Computed properties of Hf2N2Se (Immm)

Hf2N2Se was derived from Hf2N2S (Immm) by replacing S by Se.

How was it computed?
PBEsol: plane-wave DFT (Quantum ESPRESSO), gave the structure
HSE06: hybrid DFT (VASP), at the PBEsol geometry
MACE-MPA-0: machine-learned potential, relaxed for itself

Computing times, on virtual CPUs of a shared Intel Xeon server
Method | k-points | One run
PBEsol (Quantum ESPRESSO) | 7×7×7 | 3.8 min on 1 CPU
r2SCAN (VASP) | 7×7×7 | not given
TASK (VASP) | 7×7×7 | not given
LC-ωPBE (VASP) | 4×4×4 | not given
HSE06 (VASP) | 4×4×4 | not given
MACE-MPA-0 | n/a | under 1 s on 1 CPU
One run is the wall time to compute the 5-atom cell from scratch, at fixed geometry with those k-points, plus any analysis of its bands, orbitals and charges, which differs between methods.

A static permittivity above about 25 can be sensitive to the pseudopotential for Hf. Programs then differ by 10 to 40%, and two that agree can share an error.

Where are the atoms?
data_Hf2N2Se
_symmetry_space_group_name_H-M 'Immm'
_symmetry_Int_Tables_number 71
_cell_length_a 3.561
_cell_length_b 4.109
_cell_length_c 11.808
_cell_angle_alpha 90
_cell_angle_beta 90
_cell_angle_gamma 90
loop_
_atom_site_label
_atom_site_fract_x
_atom_site_fract_y
_atom_site_fract_z
N1 0 0.5 0.2247
Se1 0.5 0 0
Hf1 0 0 0.1776

What is known of its stability?
At 0 K, PBEsol finds no imaginary vibration at the zone centre, though MACE-MPA-0 finds it unstable, with imaginary vibration in a supercell of 40 atoms (down to 36i cm⁻¹).

What does the calculation predict?
Property | PBEsol | HSE06 | MACE-MPA-0
Band gap (eV) | 1.97 | 2.94 | n/a
Formation energy (eV/atom) | −1.745 | n/a | −1.664
Volume per atom (Å³) | 17.28 | n/a | 17.61
Mean static permittivity | 25.1 | n/a | n/a
Bulk modulus (GPa) | 134 | n/a | 104

In PBEsol the gap is direct; the valence edge is mainly Se p and N p; the conduction edge is mainly Hf d. LC-ωPBE typically makes a semiconductor's gap 4.5 eV too wide. The hybrid LC-ωPBE in the program VASP disagrees on the band gap, giving 8.10 eV.